Computed properties of Cu2AgZn (Fm-3m)

This crystal was built from Mg2AgZn (Fm-3m; itself made from Mg2AgCd by substitution) by replacing Mg by Cu.

We optimised the atoms and lattice with plane-wave PBE, keeping the symmetry. For comparison we relaxed it with the machine-learned potential PET-OMAD-S and r2SCAN.

Computing times, on virtual CPUs of a shared Intel Xeon (Granite Rapids) server
Method | k-points | One run
PBE | 10×10×10 | 13 s on 1 CPU
r2SCAN | 10×10×10 | 16 s on 1 CPU
PET-OMAD-S | n/a | under 1 s on 1 CPU
One run is the wall time to compute the 4-atom cell from scratch, at fixed geometry with those k-points, plus any analysis of its bands, orbitals and charges, which differs between methods.

A machine-learned potential finds that this structure, once disturbed, distorts and gains at least 33 meV per atom. The density of states is a broadened average over interpolated bands, and can be 20% or more from the value at the Fermi level itself. The Fermi velocity is from interpolated bands, which at times puts it 10 to 20% too low.

The crystal is cubic (Fm-3m). Its primitive cell in POSCAR format:
Cu2AgZn
1.0
0 3.0415 3.0415
3.0415 0 3.0415
3.0415 3.0415 0
Cu Zn Ag
2 1 1
Direct
0.75 0.75 0.75
0.25 0.25 0.25
0 0 0
0.5 0.5 0.5

Property | Method and value
Formation energy (eV/atom) | PBE gives 0.032, PET-OMAD-S gives 0.016, r2SCAN gives 0.043
Volume per atom (Å³) | PBE gives 14.07, PET-OMAD-S gives 13.23, r2SCAN gives 13.49
Density of states at E_F (states/eV per atom) | PBE gives 0.30, r2SCAN gives 0.28
Highest phonon at Γ (cm⁻¹) | PBE gives 187, PET-OMAD-S gives 206, r2SCAN gives 200
Mean Fermi velocity (10⁵ m/s) | PBE gives 12.2, r2SCAN gives 12.9

It has no band gap in PBE.

At 0 K, PBE finds almost no stiffness against one strain. In PBE it is unstable against its elements.